Relaxed structures: CdZnSn4O10

In CdZnSn4O10, every Sn atom was replaced by Si, Ge or Hf. Each began in the structure of CdZnSn4O10, and the atoms and the lattice relaxed within its symmetry.

CdZnSi4O10 (Amm2), relaxed in PBEsol (VASP):
{"group": "Amm2", "cell": {"a": 9.965, "b": 3.107, "c": 10.413}, "sites": [["Cd", "2b", 0.5, 0, 0.1923], ["O", "2a", 0, 0, 0.1683], ["O", "2b", 0.5, 0, 0.8522], ["O", "4c", 0.1425, 0, 0.9414], ["O", "4c", 0.186, 0, 0.6657], ["O", "4c", 0.3068, 0, 0.3316], ["O", "4c", 0.342, 0, 0.054], ["Si", "4c", 0.1677, 0, 0.1019], ["Si", "4c", 0.3234, 0, 0.8961], ["Zn", "2a", 0, 0, 0.8058]]}

CdZnGe4O10 (Amm2), relaxed in PBEsol (VASP):
{"group": "Amm2", "cell": {"a": 10.216, "b": 3.416, "c": 10.364}, "sites": [["Cd", "2b", 0.5, 0, 0.1893], ["Ge", "4c", 0.1734, 0, 0.1163], ["Ge", "4c", 0.314, 0, 0.8812], ["O", "2a", 0, 0, 0.1947], ["O", "2b", 0.5, 0, 0.828], ["O", "4c", 0.1371, 0, 0.944], ["O", "4c", 0.1883, 0, 0.6817], ["O", "4c", 0.2997, 0, 0.3151], ["O", "4c", 0.3458, 0, 0.051], ["Zn", "2a", 0, 0, 0.8092]]}

CdZnHf4O10 (Amm2), relaxed in PBEsol (VASP):
{"group": "Amm2", "cell": {"a": 10.703, "b": 3.936, "c": 10.394}, "sites": [["Cd", "2b", 0.5, 0, 0.1833], ["Hf", "4c", 0.1771, 0, 0.1356], ["Hf", "4c", 0.3104, 0, 0.8608], ["O", "2a", 0, 0, 0.2232], ["O", "2b", 0.5, 0, 0.7988], ["O", "4c", 0.1345, 0, 0.9495], ["O", "4c", 0.1859, 0, 0.6895], ["O", "4c", 0.3012, 0, 0.3066], ["O", "4c", 0.3502, 0, 0.045], ["Zn", "2a", 0, 0, 0.8207]]}

CdZnGe4O10 (Amm2), held on the lattice of CdZnSn4O10, relaxed in r2SCAN (VASP):
{"group": "Amm2", "cell": {"a": 10.542, "b": 3.939, "c": 10.53}, "sites": [["Cd", "2b", 0.5, 0, 0.1925], ["Ge", "4c", 0.1827, 0, 0.1307], ["Ge", "4c", 0.2946, 0, 0.8698], ["O", "2a", 0, 0, 0.2023], ["O", "2b", 0.5, 0, 0.8058], ["O", "4c", 0.1351, 0, 0.9515], ["O", "4c", 0.1891, 0, 0.6924], ["O", "4c", 0.2871, 0, 0.3067], ["O", "4c", 0.3418, 0, 0.0436], ["Zn", "2a", 0, 0, 0.81]]}

CdZnGe4O10 (Amm2), held on the lattice of CdZnSn4O10, relaxed in PBEsol (VASP):
{"group": "Amm2", "cell": {"a": 10.524, "b": 3.95, "c": 10.55}, "sites": [["Cd", "2b", 0.5, 0, 0.193], ["Ge", "4c", 0.1832, 0, 0.131], ["Ge", "4c", 0.2947, 0, 0.8695], ["O", "2a", 0, 0, 0.2036], ["O", "2b", 0.5, 0, 0.8043], ["O", "4c", 0.1349, 0, 0.9512], ["O", "4c", 0.1882, 0, 0.6939], ["O", "4c", 0.2881, 0, 0.3053], ["O", "4c", 0.3426, 0, 0.0439], ["Zn", "2a", 0, 0, 0.8093]]}
